Relaxed structures: Mo3ReS8

In Mo3ReS8, every Mo atom was replaced by Ti, Hf or W. Each began in the structure of Mo3ReS8, and the atoms and the lattice relaxed within its symmetry.

Mo3ReS8 (P-6m2), unstable to distortion according to a learned potential, relaxed in optB88-vdW (CP2K):
{"group": "P-6m2", "cell": {"a": 3.215, "c": 24.722}, "sites": [["Mo", "1b", 0, 0, 0.5], ["Mo", "2h", "1/3", "2/3", 0.2482], ["Re", "1a", 0, 0, 0], ["S", "2g", 0, 0, 0.1844], ["S", "2g", 0, 0, 0.312], ["S", "2h", "1/3", "2/3", 0.062], ["S", "2h", "1/3", "2/3", 0.4363]]}

Hf3ReS8 (P-6m2), relaxed in optB88-vdW (CP2K):
{"group": "P-6m2", "cell": {"a": 3.463, "c": 24.392}, "sites": [["Hf", "1b", 0, 0, 0.5], ["Hf", "2h", "1/3", "2/3", 0.2454], ["Re", "1a", 0, 0, 0], ["S", "2g", 0, 0, 0.1799], ["S", "2g", 0, 0, 0.3099], ["S", "2h", "1/3", "2/3", 0.0585], ["S", "2h", "1/3", "2/3", 0.435]]}
